Relaxed structures: WMoO6

One point defect at a time was put into WMoO6: O vacancy (next to 1 W); Mo vacancy; W vacancy. The perfect cell has 32 atoms. Its lattice was held, and the atoms relaxed.

A neutral O vacancy (next to 1 W) in WMoO6 (P4mm), 32-atom cell, spin-polarized, relaxed in PBE:
{"group": "I4mm", "cell": {"a": 10.627, "c": 8.214}, "sites": [["Mo", "8c", 0.2495, 0.2495, 0.9637], ["O", "2a", 0, 0, 0.7499], ["O", "4b", 0, 0.5, 0.2575], ["O", "8c", 0.1212, 0.1212, 0.4754], ["O", "8c", 0.1222, 0.1222, 0.0141], ["O", "8c", 0.2395, 0.2395, 0.7557], ["O", "16e", 0.1257, 0.3736, 0.5074], ["W", "2a", 0, 0, 0.5254], ["W", "2a", 0, 0, 0.9747], ["W", "4b", 0, 0.5, 0.045]]}

A neutral W vacancy in WMoO6 (P4mm), 32-atom cell, spin-polarized, relaxed in PBE:
{"group": "I4mm", "cell": {"a": 10.627, "c": 8.214}, "sites": [["Mo", "8c", 0.2363, 0.2363, 0.9608], ["O", "2a", 0, 0, 0.2531], ["O", "2a", 0, 0, 0.7427], ["O", "4b", 0, 0.5, 0.2522], ["O", "8c", 0.123, 0.123, 0.4756], ["O", "8c", 0.1276, 0.1276, 0.0254], ["O", "8c", 0.2305, 0.2305, 0.7494], ["O", "16e", 0.1235, 0.3744, 0.5004], ["W", "2a", 0, 0, 0.5335], ["W", "4b", 0, 0.5, 0.04]]}
